Crystal record: LaAgCuIn3 (P-6m2)

This crystal was derived from LaAgCuZn3 (P-6m2) by replacing Zn by In.

Structure relaxed by r2SCAN in our DFT code. Relaxed separately: PBEsol (our DFT code).

Computing times, on virtual CPUs of a shared AMD EPYC server
Method | k-points | One run
r2SCAN (our DFT code) | 8×8×9 | 67 s on 1 CPU
PBEsol (our DFT code) | 8×8×9 | 53 s on 1 CPU
SCAN+rVV10 (VASP) | 8×8×9 | not given
LAK (VASP) | 8×8×9 | not given
HSE06 (our DFT code) | 7×7×7 | 48 s on 6 CPUs
One run is the wall time to compute the 6-atom cell from scratch, at fixed geometry with those k-points, plus any analysis of its bands, orbitals and charges, which differs between methods.

A machine-learned potential finds that this structure, once disturbed, distorts and gains at least 5 meV per atom. The plasma energy is the unscreened one, from the bands' slopes on the Fermi surface, which was sampled on a fine grid of its own, and not on the k-mesh. It is not the plasmon's energy, which is shifted by transitions between bands. Among metals that have been measured, Drude fits to optical data mostly come within 10% of such values for simple and noble metals. They are up to about 40% lower for transition metals and their compounds, and lower still for strongly correlated ones. The mean over directions is a root mean square. The product ρλ of resistivity and mean free path follows from the Fermi surface alone, which was sampled on a fine grid of its own, and not on the k-mesh. It assumes one mean free path λ for all electrons, and gives neither ρ nor λ by itself. The smaller it is, the less resistivity a thin film's or wire's surfaces add. As a guide to real films it is rough: among metals that have been measured, fits to resistivity against thickness match it for some, and are larger for most, at times tenfold. The mean over directions is a harmonic one.

{"space_group": "P-6m2 (No. 187)", "abc_angstrom": [5.949, 5.949, 4.43], "angles": [90, 90, 120], "sites": [["Cu", "1c", 0.3333, 0.6667, 0], ["In", "3k", 0.0065, 0.5032, 0.5], ["Ag", "1e", 0.6667, 0.3333, 0], ["La", "1a", 0, 0, 0]]}

Formation energy (eV/atom): r2SCAN gives −0.328, PBEsol gives −0.275
Volume per atom (Å³): r2SCAN gives 22.63, PBEsol gives 21.98
Drude plasma energy (mean over directions), in eV: r2SCAN gives 4.53, PBEsol gives 4.45
Resistivity times mean free path, ρλ (mean over directions), in 10⁻¹⁶ Ω m²: r2SCAN gives 18.1, PBEsol gives 17.6

It has no band gap in r2SCAN. It has none in HSE06 either.

At 0 K, PBEsol finds a vibration that is very soft or unstable.